Monoclinic Ge2HfCl7F from first principles

Ge2HfCl7F was derived from Ge2SnF8 (C2/m) by replacing 87.5% of the F by Cl in an ordered pattern, then replacing Sn by Hf.

Method
Structure relaxed by r2SCAN+rVV10 in the program VASP. Also run on that structure: the hybrid HSE06 (VASP) and LDA (GPAW). Relaxed separately: rev-vdW-DF2 (VASP).

Computing times, on virtual CPUs of a shared Intel Xeon server
Method | k-points | One run
r2SCAN+rVV10 (VASP) | 4×4×5 | not given
rev-vdW-DF2 (VASP) | 4×4×5 | not given
LDA (GPAW) | 4×4×5 | 3.8 min on 2 CPUs
r2SCAN (GPAW) | 4×4×5 | 13 min on 4 CPUs
HLE17 (VASP) | 4×4×5 | not given
HSE06 (VASP) | 2×2×3 | not given
One run is the wall time to compute the 11-atom cell from scratch, at fixed geometry with those k-points, plus any analysis of its bands, orbitals and charges, which differs between methods. Semilocal runs correct the energies, forces and stresses of HSE06 (VASP) for a coarse k-mesh, and a single run's time leaves them out.

A machine-learned potential finds that this structure, once disturbed, distorts and gains at least 7 meV per atom. The HSE06 k-mesh is coarse, which can put its gap about 0.05 eV off.

Structure
The crystal is monoclinic (Cm). Its primitive cell in extended XYZ format, in Å:
11
Lattice="5.5915 -4.3755 -0.0832 5.5915 4.3755 -0.0832 -1.8224 0 5.7139" pbc="T T T"
F -0.13 0 4.465
Cl 9.362 0 1.325
Cl 4.146 0 0.864
Cl 5.049 0 4.617
Cl 6.701 -2.68 1.274
Cl 2.694 2.687 4.225
Cl 2.694 -2.687 4.225
Cl 6.701 2.68 1.274
Ge 2.552 0 4.311
Ge 6.887 0 1.282
Hf -1.676 0 5.589

Hf has 5 Cl at 2.45 to 2.55 and 1 F at 1.91 Å.

Properties
Property | Method and value
Band gap (eV) | r2SCAN+rVV10 gives 3.28, HSE06 gives 3.93, rev-vdW-DF2 gives 2.95, LDA gives 2.82
Formation energy (eV/atom) | r2SCAN+rVV10 gives −1.665, rev-vdW-DF2 gives −1.597
Volume per atom (Å³) | r2SCAN+rVV10 gives 25.30, rev-vdW-DF2 gives 25.58
Harmonic-mean electron mass (m_e) | HSE06 gives 0.647
Harmonic-mean hole mass (m_e) | r2SCAN+rVV10 gives 2.62, HSE06 gives 2.46

In r2SCAN+rVV10 the valence edge is mainly Cl p and Ge s; the conduction edge is mainly Hf d and Ge p.